Relaxed structures: Zr2TiPt3GeSi2

Shear strain was applied to Zr2TiPt3GeSi2 between [010] and [001]. The strain is the decrease of the right angle between them, in hundredths of a radian. Indices refer to the conventional cell of the ordered crystal (Imm2). Only the atoms relaxed in the strained cells.

Zr2TiPt3GeSi2 (Imm2), relaxed in r2SCAN:
{"group": "Imm2", "cell": {"a": 4.272, "b": 12.844, "c": 6.059}, "sites": [["Ge", "2b", 0, 0.5, 0.9942], ["Pt", "2a", 0, 0, 0.2284], ["Pt", "4d", 0, 0.3357, 0.262], ["Si", "4d", 0, 0.1647, 0.0017], ["Ti", "2b", 0, 0.5, 0.4976], ["Zr", "4d", 0, 0.1659, 0.5012]]}

Zr2TiPt3GeSi2 (Imm2), +0.75% shear strain between [010] and [001], relaxed in r2SCAN:
{"group": "Cm", "cell": {"a": 14.16, "b": 4.272, "c": 6.059, "beta": 114.9}, "sites": [["Ge", "2a", 0.4997, 0, 0.5056], ["Pt", "2a", 0, 0, 0.7716], ["Pt", "2a", 0.1641, 0.5, 0.4019], ["Pt", "2a", 0.3354, 0, 0.0736], ["Si", "2a", 0.1646, 0, 0.1626], ["Si", "2a", 0.3351, 0.5, 0.8338], ["Ti", "2a", 0.0003, 0.5, 0.0027], ["Zr", "2a", 0.1663, 0, 0.6649], ["Zr", "2a", 0.3344, 0.5, 0.3334]]}

Zr2TiPt3GeSi2 (Imm2), +0.75% shear strain between [010] and [001], relaxed in PBEsol:
{"group": "Cm", "cell": {"a": 14.081, "b": 4.249, "c": 6.025, "beta": 114.9}, "sites": [["Ge", "2a", 0.4997, 0, 0.5055], ["Pt", "2a", 0, 0, 0.7711], ["Pt", "2a", 0.1643, 0.5, 0.4025], ["Pt", "2a", 0.3353, 0, 0.0738], ["Si", "2a", 0.1649, 0, 0.1629], ["Si", "2a", 0.3346, 0.5, 0.8331], ["Ti", "2a", 0.0004, 0.5, 0.0026], ["Zr", "2a", 0.1662, 0, 0.6648], ["Zr", "2a", 0.3346, 0.5, 0.3336]]}

Zr2TiPt3GeSi2 (Imm2), +1.5% shear strain between [010] and [001], relaxed in r2SCAN:
{"group": "Cm", "cell": {"a": 14.119, "b": 4.272, "c": 6.059, "beta": 114.55}, "sites": [["Ge", "2a", 0.4995, 0, 0.5054], ["Pt", "2a", 0, 0, 0.7716], ["Pt", "2a", 0.1638, 0.5, 0.4014], ["Pt", "2a", 0.3352, 0, 0.0734], ["Si", "2a", 0.1644, 0, 0.1622], ["Si", "2a", 0.3349, 0.5, 0.8339], ["Ti", "2a", 0.0007, 0.5, 0.003], ["Zr", "2a", 0.1667, 0, 0.665], ["Zr", "2a", 0.3348, 0.5, 0.3339]]}

Zr2TiPt3GeSi2 (Imm2), +1.5% shear strain between [010] and [001], relaxed in PBEsol:
{"group": "Cm", "cell": {"a": 14.04, "b": 4.249, "c": 6.025, "beta": 114.55}, "sites": [["Ge", "2a", 0.4994, 0, 0.5053], ["Pt", "2a", 0, 0, 0.7711], ["Pt", "2a", 0.164, 0.5, 0.4021], ["Pt", "2a", 0.3351, 0, 0.0737], ["Si", "2a", 0.1647, 0, 0.1624], ["Si", "2a", 0.3344, 0.5, 0.8332], ["Ti", "2a", 0.0007, 0.5, 0.003], ["Zr", "2a", 0.1666, 0, 0.665], ["Zr", "2a", 0.335, 0.5, 0.3341]]}

Zr2TiPt3GeSi2 (Imm2), +2.25% shear strain between [010] and [001], relaxed in r2SCAN:
{"group": "Cm", "cell": {"a": 14.078, "b": 4.272, "c": 6.06, "beta": 114.2}, "sites": [["Ge", "2a", 0.4992, 0, 0.5052], ["Pt", "2a", 0, 0, 0.7716], ["Pt", "2a", 0.1635, 0.5, 0.401], ["Pt", "2a", 0.3349, 0, 0.0733], ["Si", "2a", 0.1642, 0, 0.1617], ["Si", "2a", 0.3348, 0.5, 0.8342], ["Ti", "2a", 0.001, 0.5, 0.0034], ["Zr", "2a", 0.1671, 0, 0.6651], ["Zr", "2a", 0.3351, 0.5, 0.3345]]}

Zr2TiPt3GeSi2 (Imm2), +2.25% shear strain between [010] and [001], relaxed in PBEsol:
{"group": "Cm", "cell": {"a": 13.999, "b": 4.249, "c": 6.026, "beta": 114.2}, "sites": [["Ge", "2a", 0.4992, 0, 0.5051], ["Pt", "2a", 0, 0, 0.7711], ["Pt", "2a", 0.1638, 0.5, 0.4017], ["Pt", "2a", 0.3348, 0, 0.0736], ["Si", "2a", 0.1645, 0, 0.162], ["Si", "2a", 0.3343, 0.5, 0.8333], ["Ti", "2a", 0.0011, 0.5, 0.0033], ["Zr", "2a", 0.167, 0, 0.6652], ["Zr", "2a", 0.3354, 0.5, 0.3347]]}
